Cubic Be15V6Cu8 from first principles

The starting structure is that of Be15Ta6Cu8 (Fm-3m), with Ta replaced by V.

VASP relaxed the atoms and the lattice in PBE, with PBE PAW potentials (Be, V_pv, Cu), a 520 eV cutoff, Gaussian smearing of 0.1 eV and 5×5×5 k-points along the computed cell's own vectors. The spins are collinear and spin–orbit coupling is left out, so no moment has an orbital part. An atom's moment is the part within a sphere round it, so the atoms' moments needn't add up to the cell's.

Computing times, on virtual CPUs of a shared server
Method | k-points | Work | Runs | Total CPU time
PBE (VASP) | 5×5×5 | 1 cell of 29 atoms, relaxed | 4 | 2.8 h
A total includes any relaxation, mostly from another method's geometry, and further runs for band edges, spin states, other properties or references, whose cells and meshes can differ.

The PBE formation energy is against the pure elements, each relaxed by the same method, and has no fitted corrections. In a test on known compounds, such values lay typically 0.05 eV per atom from measured enthalpies, and over 0.18 in one case of ten. It doesn't show whether the crystal is stable against other compounds.

The crystal is cubic, Fm-3m (No. 225), with a = 10.528 Å. These and the sites are of the conventional cell, and the computed one has 29 atoms.

Element | Site | Position | Spin moment in PBE (μB)
Be | 4a | 0, 0, 0 | 0.00
Be | 24d | 0, 1/4, 1/4 | 0.00
Be | 32f | 0.1708, 0.1708, 0.3292 | 0.00
V | 24e | 0, 0, 0.3187 | 0.00
Cu | 32f | 0.1221, 0.1221, 0.1221 | 0.00

Property | Method and value
Net spin moment of the 29-atom cell | PBE gives 0.00 μB
Formation energy | PBE gives −0.121 eV/atom
Volume | PBE gives 10.06 Å³ per atom

In PBE the state given has no atom with a moment of 0.1 μB or more, and no gap or one of under 0.1 eV. Its spins started with sizes of 2.5 μB on V. The crystal was first relaxed from a start with parallel spins, and two other patterns of signs were then tried at that geometry. Both ended with much the same moments as the first. An order that wasn't tried may lie lower. The relaxation kept the symmetry of the atoms and their starting spins. Any distortions of under 0.02 Å were then averaged out.